Relaxed structures: TiNi5As

In TiNi5As, every Ti atom was replaced by V, Zr or Hf. Each began in the structure of TiNi5As, and the atoms and the lattice relaxed within its symmetry.

TiNi5As (P4/mmm), relaxed in vdW-DF2 (VASP):
{"group": "P4/mmm", "cell": {"a": 3.727, "c": 6.911}, "sites": [["As", "1d", 0.5, 0.5, 0.5], ["Ni", "1c", 0.5, 0.5, 0], ["Ni", "4i", 0, 0.5, 0.2635], ["Ti", "1a", 0, 0, 0]]}

VNi5As (P4/mmm), spin-polarized, relaxed in vdW-DF2 (VASP):
{"group": "P4/mmm", "cell": {"a": 3.663, "c": 7.011}, "sites": [["As", "1d", 0.5, 0.5, 0.5], ["Ni", "1c", 0.5, 0.5, 0], ["Ni", "4i", 0, 0.5, 0.2573], ["V", "1a", 0, 0, 0]]}

ZrNi5As (P4/mmm), relaxed in PBEsol (VASP):
{"group": "P4/mmm", "cell": {"a": 3.723, "c": 6.509}, "sites": [["As", "1d", 0.5, 0.5, 0.5], ["Ni", "1c", 0.5, 0.5, 0], ["Ni", "4i", 0, 0.5, 0.2846], ["Zr", "1a", 0, 0, 0]]}

ZrNi5As (P4/mmm), relaxed in vdW-DF2 (VASP):
{"group": "P4/mmm", "cell": {"a": 3.848, "c": 6.927}, "sites": [["As", "1d", 0.5, 0.5, 0.5], ["Ni", "1c", 0.5, 0.5, 0], ["Ni", "4i", 0, 0.5, 0.2781], ["Zr", "1a", 0, 0, 0]]}

HfNi5As (P4/mmm), relaxed in PBEsol (VASP):
{"group": "P4/mmm", "cell": {"a": 3.705, "c": 6.498}, "sites": [["As", "1d", 0.5, 0.5, 0.5], ["Hf", "1a", 0, 0, 0], ["Ni", "1c", 0.5, 0.5, 0], ["Ni", "4i", 0, 0.5, 0.2828]]}

HfNi5As (P4/mmm), relaxed in vdW-DF2 (VASP):
{"group": "P4/mmm", "cell": {"a": 3.826, "c": 6.924}, "sites": [["As", "1d", 0.5, 0.5, 0.5], ["Hf", "1a", 0, 0, 0], ["Ni", "1c", 0.5, 0.5, 0], ["Ni", "4i", 0, 0.5, 0.2759]]}

HfNi5As (P4/mmm), held on the lattice of TiNi5As, relaxed in r2SCAN (VASP):
{"group": "P4/mmm", "cell": {"a": 3.622, "c": 6.536}, "sites": [["As", "1d", 0.5, 0.5, 0.5], ["Hf", "1a", 0, 0, 0], ["Ni", "1c", 0.5, 0.5, 0], ["Ni", "4i", 0, 0.5, 0.2825]]}

HfNi5As (P4/mmm), held on the lattice of TiNi5As, relaxed in PBEsol (VASP):
{"group": "P4/mmm", "cell": {"a": 3.606, "c": 6.511}, "sites": [["As", "1d", 0.5, 0.5, 0.5], ["Hf", "1a", 0, 0, 0], ["Ni", "1c", 0.5, 0.5, 0], ["Ni", "4i", 0, 0.5, 0.2822]]}

HfNi5As (P4/mmm), held on the lattice of TiNi5As, relaxed in vdW-DF2 (VASP):
{"group": "P4/mmm", "cell": {"a": 3.727, "c": 6.912}, "sites": [["As", "1d", 0.5, 0.5, 0.5], ["Hf", "1a", 0, 0, 0], ["Ni", "1c", 0.5, 0.5, 0], ["Ni", "4i", 0, 0.5, 0.277]]}
